Relaxed structures: ZrIrPt2

In ZrIrPt2, one Zr atom in 8 was replaced by Na, Nb or Hf. All runs used one cell of 32 atoms, in which the atoms and the lattice relaxed.

ZrIrPt2 (P4/mmm), relaxed in r2SCAN+SOC:
{"group": "P4/mmm", "cell": {"a": 3.967, "c": 4.048}, "sites": [["Ir", "1c", 0.5, 0.5, 0], ["Pt", "2e", 0, 0.5, 0.5], ["Zr", "1a", 0, 0, 0]]}

ZrIrPt2 (P4/mmm), relaxed in HSE06:
{"group": "P4/mmm", "cell": {"a": 3.957, "c": 4.025}, "sites": [["Ir", "1c", 0.5, 0.5, 0], ["Pt", "2e", 0, 0.5, 0.5], ["Zr", "1a", 0, 0, 0]]}

Na substituting for Zr in ZrIrPt2 (P4/mmm), 1 in 8, relaxed in r2SCAN:
{"group": "I4/mmm", "cell": {"a": 11.21, "c": 8.065}, "sites": [["Ir", "8i", 0, 0.2523, 0], ["Ir", "8j", 0, 0.2499, 0.5], ["Na", "2a", 0, 0, 0], ["Pt", "16k", 0.1252, 0.3748, 0.25], ["Pt", "16m", 0.1251, 0.1251, 0.2493], ["Zr", "2b", 0, 0, 0.5], ["Zr", "4c", 0, 0.5, 0], ["Zr", "8h", 0.249, 0.249, 0.5]]}

Na substituting for Zr in ZrIrPt2 (P4/mmm), 1 in 8, relaxed in PBEsol:
{"group": "I4/mmm", "cell": {"a": 11.144, "c": 8.016}, "sites": [["Ir", "8i", 0, 0.252, 0], ["Ir", "8j", 0, 0.2499, 0.5], ["Na", "2a", 0, 0, 0], ["Pt", "16k", 0.1252, 0.3748, 0.25], ["Pt", "16m", 0.1252, 0.1252, 0.2497], ["Zr", "2b", 0, 0, 0.5], ["Zr", "4c", 0, 0.5, 0], ["Zr", "8h", 0.2492, 0.2492, 0.5]]}

Na substituting for Zr in ZrIrPt2 (P4/mmm), 1 in 8, relaxed in r2SCAN+SOC:
{"group": "I4/mmm", "cell": {"a": 11.204, "c": 8.064}, "sites": [["Ir", "8i", 0, 0.252, 0], ["Ir", "8j", 0, 0.2499, 0.5], ["Na", "2a", 0, 0, 0], ["Pt", "16k", 0.1252, 0.3748, 0.25], ["Pt", "16m", 0.125, 0.125, 0.2493], ["Zr", "2b", 0, 0, 0.5], ["Zr", "4c", 0, 0.5, 0], ["Zr", "8h", 0.2491, 0.2491, 0.5]]}

Na substituting for Zr in ZrIrPt2 (P4/mmm), 1 in 8, relaxed in HSE06:
{"group": "I4/mmm", "cell": {"a": 11.168, "c": 8.031}, "sites": [["Ir", "8i", 0, 0.2525, 0], ["Ir", "8j", 0, 0.25, 0.5], ["Na", "2a", 0, 0, 0], ["Pt", "16k", 0.1253, 0.3747, 0.25], ["Pt", "16m", 0.1251, 0.1251, 0.2496], ["Zr", "2b", 0, 0, 0.5], ["Zr", "4c", 0, 0.5, 0], ["Zr", "8h", 0.2491, 0.2491, 0.5]]}

Nb substituting for Zr in ZrIrPt2 (P4/mmm), 1 in 8, relaxed in r2SCAN:
{"group": "I4/mmm", "cell": {"a": 11.203, "c": 8.094}, "sites": [["Ir", "8i", 0, 0.246, 0], ["Ir", "8j", 0, 0.2495, 0.5], ["Nb", "2a", 0, 0, 0], ["Pt", "16k", 0.1252, 0.3748, 0.25], ["Pt", "16m", 0.1239, 0.1239, 0.2474], ["Zr", "2b", 0, 0, 0.5], ["Zr", "4c", 0, 0.5, 0], ["Zr", "8h", 0.2492, 0.2492, 0.5]]}

Nb substituting for Zr in ZrIrPt2 (P4/mmm), 1 in 8, relaxed in PBEsol:
{"group": "I4/mmm", "cell": {"a": 11.137, "c": 8.046}, "sites": [["Ir", "8i", 0, 0.2464, 0], ["Ir", "8j", 0, 0.2495, 0.5], ["Nb", "2a", 0, 0, 0], ["Pt", "16k", 0.1252, 0.3748, 0.25], ["Pt", "16m", 0.1239, 0.1239, 0.2474], ["Zr", "2b", 0, 0, 0.5], ["Zr", "4c", 0, 0.5, 0], ["Zr", "8h", 0.2493, 0.2493, 0.5]]}

Nb substituting for Zr in ZrIrPt2 (P4/mmm), 1 in 8, relaxed in r2SCAN+SOC:
{"group": "I4/mmm", "cell": {"a": 11.199, "c": 8.09}, "sites": [["Ir", "8i", 0, 0.2461, 0], ["Ir", "8j", 0, 0.2496, 0.5], ["Nb", "2a", 0, 0, 0], ["Pt", "16k", 0.1252, 0.3748, 0.25], ["Pt", "16m", 0.1238, 0.1238, 0.2473], ["Zr", "2b", 0, 0, 0.5], ["Zr", "4c", 0, 0.5, 0], ["Zr", "8h", 0.2491, 0.2491, 0.5]]}

Nb substituting for Zr in ZrIrPt2 (P4/mmm), 1 in 8, relaxed in HSE06:
{"group": "I4/mmm", "cell": {"a": 11.172, "c": 8.045}, "sites": [["Ir", "8i", 0, 0.2458, 0], ["Ir", "8j", 0, 0.2495, 0.5], ["Nb", "2a", 0, 0, 0], ["Pt", "16k", 0.1252, 0.3748, 0.25], ["Pt", "16m", 0.1238, 0.1238, 0.2473], ["Zr", "2b", 0, 0, 0.5], ["Zr", "4c", 0, 0.5, 0], ["Zr", "8h", 0.2491, 0.2491, 0.5]]}

Hf substituting for Zr in ZrIrPt2 (P4/mmm), 1 in 8, relaxed in r2SCAN:
{"group": "I4/mmm", "cell": {"a": 11.218, "c": 8.096}, "sites": [["Hf", "2a", 0, 0, 0], ["Ir", "8i", 0, 0.2496, 0], ["Ir", "8j", 0, 0.2499, 0.5], ["Pt", "16k", 0.1251, 0.3749, 0.25], ["Pt", "16m", 0.1248, 0.1248, 0.2494], ["Zr", "2b", 0, 0, 0.5], ["Zr", "4c", 0, 0.5, 0], ["Zr", "8h", 0.2497, 0.2497, 0.5]]}

Hf substituting for Zr in ZrIrPt2 (P4/mmm), 1 in 8, relaxed in PBEsol:
{"group": "I4/mmm", "cell": {"a": 11.152, "c": 8.048}, "sites": [["Hf", "2a", 0, 0, 0], ["Ir", "8i", 0, 0.2497, 0], ["Ir", "8j", 0, 0.2499, 0.5], ["Pt", "16k", 0.125, 0.375, 0.25], ["Pt", "16m", 0.1249, 0.1249, 0.2495], ["Zr", "2b", 0, 0, 0.5], ["Zr", "4c", 0, 0.5, 0], ["Zr", "8h", 0.2497, 0.2497, 0.5]]}

Hf substituting for Zr in ZrIrPt2 (P4/mmm), 1 in 8, relaxed in r2SCAN+SOC:
{"group": "I4/mmm", "cell": {"a": 11.214, "c": 8.093}, "sites": [["Hf", "2a", 0, 0, 0], ["Ir", "8i", 0, 0.2495, 0], ["Ir", "8j", 0, 0.2499, 0.5], ["Pt", "16k", 0.1251, 0.3749, 0.25], ["Pt", "16m", 0.1248, 0.1248, 0.2493], ["Zr", "2b", 0, 0, 0.5], ["Zr", "4c", 0, 0.5, 0], ["Zr", "8h", 0.2497, 0.2497, 0.5]]}

Hf substituting for Zr in ZrIrPt2 (P4/mmm), 1 in 8, relaxed in HSE06:
{"group": "I4/mmm", "cell": {"a": 11.19, "c": 8.048}, "sites": [["Hf", "2a", 0, 0, 0], ["Ir", "8i", 0, 0.2499, 0], ["Ir", "8j", 0, 0.2499, 0.5], ["Pt", "16k", 0.125, 0.375, 0.25], ["Pt", "16m", 0.1249, 0.1249, 0.2496], ["Zr", "2b", 0, 0, 0.5], ["Zr", "4c", 0, 0.5, 0], ["Zr", "8h", 0.2497, 0.2497, 0.5]]}
